Relaxed structures: CeFe4P12

In CeFe4P12, every Ce atom was replaced by La or Lu. Each began in the structure of CeFe4P12, and the atoms and the lattice relaxed within its symmetry.

LaFe4P12 (Im-3), relaxed in LDA (VASP):
{"group": "Im-3", "cell": {"a": 7.712}, "sites": [["Fe", "8c", 0.25, 0.25, 0.25], ["La", "2a", 0, 0, 0], ["P", "24g", 0, 0.1538, 0.3524]]}
